Computed properties of Ca3Fe2O6 (R-3c)

This crystal was modelled from Ca3Co2O6 (R-3c) by replacing Co by Fe.

How was it computed?
r2SCAN: meta-GGA DFT (VASP), gave the structure
PBEsol: plane-wave DFT (VASP), relaxed for itself
MACE-MPA-0: machine-learned potential, relaxed for itself

Computing times, on virtual CPUs of a shared AMD EPYC server
Method | k-points | One run
r2SCAN (VASP) | 5×5×5 | 8.1 min on 16 CPUs
PBEsol (VASP) | 5×5×5 | 3.6 min on 8 CPUs
HSE06 (VASP) | 3×3×3 | 45 min on 16 CPUs
MACE-MPA-0 | n/a | under 1 s on 1 CPU
One run is the wall time to compute the 22-atom cell from scratch, at fixed geometry with those k-points, plus any analysis of its bands, orbitals and charges, which differs between methods.

r2SCAN often misses the gap of magnetic compounds like this one. The density of states is a broadened average over interpolated bands, and can be 20% or more from the value at the Fermi level itself. Bulk Ca3Fe2O6 was computed with parallel spins. At its relaxed geometry under PBEsol, the lower of two antiparallel starts ends about 20 meV per magnetic atom higher, and no other order was tried.

Where are the atoms?
{"space_group": "R-3c (No. 167, hexagonal axes)", "abc_angstrom": [9.099, 9.099, 10.443], "angles": [90, 90, 120], "sites": [["O", "36f", 0.1757, 0.0218, 0.1136], ["Ca", "18e", 0, 0.3685, 0.25], ["Fe", "6a", 0, 0, 0.25], ["Fe", "6b", 0, 0, 0]]}

What is known of its stability?
At 0 K, MACE-MPA-0 finds no imaginary vibration at the zone centre.

What does the calculation predict?
Property | r2SCAN | PBEsol | MACE-MPA-0
Formation energy (eV/atom) | −2.507 | −2.316 | n/a
Spin moment per atom (μB) | 0.55 | 0.55 | n/a
Volume per atom (Å³) | 11.35 | 11.12 | 12.27
Bulk modulus (GPa) | n/a | n/a | 117
Density of states within 0.4 eV of E_F (states/eV per atom) | 0.30 | 0.37 | n/a

It has no band gap in r2SCAN, and the states at the Fermi level are mainly Fe d. PBEsol+DMFT in the program w2dynamics has no result, as its Monte Carlo chains stayed in different states.